Relaxed structures: Ag2PbSnCl6

In Ag2PbSnCl6, one Cl atom in 24 (site 1 of 2) was replaced by F, Te or I. All runs used one cell of 40 atoms, in which the atoms and the lattice relaxed.

Ag2PbSnCl6 (R3), relaxed in PBEsol:
{"group": "R3", "cell": {"a": 7.111, "c": 18.28}, "sites": [["Ag", "3a", 0, 0, 0.0002], ["Ag", "3a", 0, 0, 0.496], ["Cl", "9b", 0.0223, 0.387, 0.7697], ["Cl", "9b", 0.0262, 0.633, 0.2713], ["Pb", "3a", 0, 0, 0.2045], ["Sn", "3a", 0, 0, 0.7016]]}

F substituting for Cl (site 1 of 2) in Ag2PbSnCl6 (R3), 1 in 24, relaxed in PBEsol:
40
Lattice="-0.0066 -8.3475 -6.0947 -7.0372 4.1783 -6.1074 6.8764 4.0912 -5.9835" pbc="T T T"
Ag -3.559 -2.018 -14.98
Cl 2.297 0.028 -14.251
Cl -1.156 -2.44 -14.094
Cl -1.572 2.535 -13.774
Sn -0.068 0.109 -12.819
Ag 0.015 -4.01 -12.124
Ag -3.654 2.027 -11.961
Ag 0.031 7.971 -11.753
Cl -2.308 -4.592 -11.237
Cl 1.021 -1.811 -11.226
Cl 1.217 1.7 -11.126
Cl 4.66 0.103 -11.05
Cl 1.371 5.938 -10.984
Cl 4.575 -4.585 -10.906
Cl -6.481 -2.053 -10.906
Cl -2.012 0.324 -10.705
Cl -3.04 4.216 -10.735
Pb -3.641 -2.129 -10.054
Pb -0.289 3.873 -9.696
Pb 3.478 -2.089 -9.594
Ag 3.18 6.09 -9.156
Ag -0.087 -0.246 -9.124
Ag -6.963 0.182 -8.986
Cl -1.494 -2.281 -8.219
Cl -4.595 -0.418 -8.159
Cl -1.493 -6.621 -8.078
F -1.267 2.462 -8.012
Cl 2.06 -0.308 -7.898
Cl 1.92 4.003 -7.939
Cl 2.706 -4.035 -7.652
Cl 5.967 2.214 -7.743
Cl -5.047 4.587 -7.666
Sn -3.179 2.151 -7.051
Sn -0.125 -4.389 -6.7
Sn 3.353 2.013 -6.503
Ag -3.358 -1.928 -6.24
Cl -2.219 0.249 -5.413
Cl 0.952 -2.551 -4.953
Cl 1.311 2.441 -4.724
Pb 0.052 0.077 -3.571

Te substituting for Cl (site 1 of 2) in Ag2PbSnCl6 (R3), 1 in 24, relaxed in PBEsol:
40
Lattice="0.1871 -8.0854 -6.2561 -6.8722 4.1764 -6.2156 7.2058 4.1558 -6.6158" pbc="T T T"
Ag 0.293 4.129 -15.804
Cl -0.941 -1.752 -14.905
Cl -0.982 2.154 -14.757
Cl 2.996 0.657 -14.709
Sn 0.308 0.183 -13.22
Ag 3.795 2.012 -12.607
Cl 1.669 6.222 -12.019
Cl 5.163 -4.247 -11.871
Cl -2.159 4.455 -11.921
Cl 5.338 0.124 -11.673
Cl -1.814 0.326 -11.679
Cl 1.43 2.111 -11.579
Cl 1.031 -2.067 -11.541
Cl -5.729 -1.81 -11.161
Cl -2.254 -4.33 -11.107
Pb 3.694 -2.159 -10.423
Pb 0.281 4.483 -10.298
Pb -3.126 -1.773 -9.989
Ag -3.149 -5.678 -9.093
Cl 6.198 2.207 -8.713
Cl 2.699 -0.27 -8.597
Cl 2.695 -3.836 -8.452
Cl 2.466 4.723 -8.541
Ag 0.284 0.217 -8.425
Te -0.966 2.494 -8.38
Cl -4.472 0.145 -8.33
Cl -0.802 -6.384 -8.233
Cl -4.647 4.204 -8.154
Cl -1.006 -1.906 -8.061
Sn 3.708 2.195 -7.256
Sn 0.269 -4.052 -6.803
Sn -3.369 2.114 -6.827
Ag 3.699 -1.951 -6.615
Ag 0.218 3.987 -6.545
Ag -6.754 4.219 -6.316
Cl 1.464 -2.236 -5.22
Cl -2.477 0.113 -5.246
Cl 1.739 2.083 -5.198
Pb 0.082 -0.057 -3.883
Ag 3.409 1.994 -3.263

Te substituting for Cl (site 1 of 2) in Ag2PbSnCl6 (R3), 1 in 24, relaxed in r2SCAN:
40
Lattice="0.1903 -8.2496 -6.1789 -7.0184 4.1803 -6.0352 7.5087 4.2434 -6.533" pbc="T T T"
Ag 0.493 4.019 -15.495
Cl 3.207 0.621 -14.574
Cl -0.823 -1.801 -14.469
Cl -0.911 2.041 -14.541
Sn 0.352 0.17 -13
Ag 3.974 2.081 -12.427
Cl 5.388 -4.404 -11.695
Cl -2.024 4.509 -11.685
Cl 1.946 6.299 -11.713
Cl 5.648 0.124 -11.631
Cl -1.715 0.338 -11.462
Cl 1.627 2.253 -11.279
Cl 0.931 -2.178 -11.12
Cl -5.845 -1.86 -11.021
Cl -2.259 -4.427 -10.918
Pb 3.658 -2.272 -10.361
Pb 0.473 4.52 -10.011
Pb -3.178 -1.881 -9.839
Ag -3.349 6.101 -9.292
Ag -3.212 -5.917 -8.865
Cl 6.719 2.236 -8.692
Cl 2.801 -0.371 -8.496
Cl 2.924 -3.997 -8.431
Ag 0.37 0.243 -8.39
Te -1.008 2.495 -8.235
Cl -0.791 -6.646 -8.146
Cl -4.5 0.049 -8.072
Cl 2.545 4.884 -8.098
Cl -4.678 4.18 -8.026
Cl -1.144 -1.804 -7.812
Sn 3.961 2.26 -7.172
Sn 0.2 -4.09 -6.787
Sn -3.408 2.07 -6.654
Ag 3.838 -1.945 -6.508
Ag 0.094 4.048 -6.329
Ag -6.899 4.175 -6.072
Cl 2.012 2.15 -5.324
Cl 1.513 -2.383 -5.216
Cl -2.595 0.149 -4.952
Pb 0.136 -0.109 -3.879

I substituting for Cl (site 1 of 2) in Ag2PbSnCl6 (R3), 1 in 24, relaxed in PBEsol:
40
Lattice="0.0357 -8.2097 -6.1452 -7.0757 4.0899 -6.0846 7.2235 4.1331 -6.2258" pbc="T T T"
Ag 3.679 -1.984 -15.263
Ag -3.466 -2.062 -15.248
Cl -1.154 -2.425 -14.217
Cl 2.812 0.237 -14.228
Cl -1.21 2.224 -14.249
Sn 0.102 0.01 -12.991
Ag 3.675 2.043 -12.323
Cl -1.978 0.158 -11.278
Cl 5.257 0.218 -11.26
Cl 1.295 1.692 -11.251
Cl 4.966 -4.448 -11.219
Cl 0.972 -1.954 -11.167
Cl -2.502 4.261 -11.199
Cl -6.127 -1.886 -11.075
Cl -2.313 -4.446 -11.042
Cl 1.481 6.508 -11.014
Pb 3.741 -2.067 -9.989
Pb -3.47 -2.037 -9.868
Pb 0.139 4.165 -9.921
Ag 0.227 -0.276 -9.263
Ag -7.041 0.02 -9.109
Cl 6.328 2.254 -8.2
Cl -1.164 -6.447 -8.063
Cl 2.793 -3.897 -8.131
Cl 2.594 -0.316 -8.129
Cl -5.018 4.29 -8.058
Cl -1.375 -1.921 -7.973
Cl -4.705 -0.268 -8.009
Cl 2.21 4.386 -7.997
I -0.82 1.933 -7.918
Sn 0.093 -4.072 -6.783
Sn 3.683 2.115 -6.812
Sn -3.719 2.041 -6.613
Ag 0.027 -8.123 -6.226
Ag 3.629 -2.023 -6.205
Ag 0.014 4.052 -6.113
Cl 1.269 -2.337 -5.045
Cl 1.675 2.268 -4.964
Cl -2.849 0.134 -4.891
Pb -0.029 0.038 -3.815

I substituting for Cl (site 1 of 2) in Ag2PbSnCl6 (R3), 1 in 24, relaxed in r2SCAN:
40
Lattice="0.0197 -8.4862 -6.2444 -7.142 4.1366 -6.08 7.3669 4.2428 -6.2672" pbc="T T T"
Ag 0.256 4.155 -15.359
Ag -3.509 -2.219 -15.299
Ag 3.741 -2.125 -15.325
Cl 2.954 0.192 -14.372
Cl -1.131 -2.652 -14.349
Cl -1.18 2.188 -14.307
Sn 0.137 -0.016 -13.07
Ag 3.774 2.067 -12.417
Ag 0.063 -4.293 -12.344
Cl 5.021 -4.686 -11.386
Cl -1.927 0.07 -11.392
Cl 5.412 0.193 -11.367
Cl 1.312 1.662 -11.408
Cl -2.511 4.32 -11.251
Cl -2.375 -4.727 -11.205
Cl 1.029 -2.049 -11.241
Cl -6.193 -2.035 -11.119
Cl 1.584 6.609 -11.05
Pb 3.791 -2.177 -10.094
Pb -3.509 -2.201 -9.955
Pb 0.17 4.251 -9.938
Ag 0.227 -0.326 -9.298
Cl 2.884 -4.012 -8.265
Cl 2.686 -0.402 -8.291
Cl 6.539 2.295 -8.276
Cl -1.187 -6.778 -8.197
Cl -4.671 -0.404 -8.141
Cl -5.054 4.357 -8.058
Cl -1.371 -2.049 -8.039
I -0.805 1.944 -7.975
Cl 2.237 4.486 -8.005
Sn 0.076 -4.195 -6.819
Sn 3.747 2.166 -6.805
Sn -3.722 2.027 -6.59
Ag 0.019 -8.37 -6.274
Ag 3.707 -2.076 -6.278
Cl 1.272 -2.48 -5.183
Cl 1.749 2.323 -5.022
Cl -2.895 0.094 -4.904
Pb -0.023 -0.005 -3.793
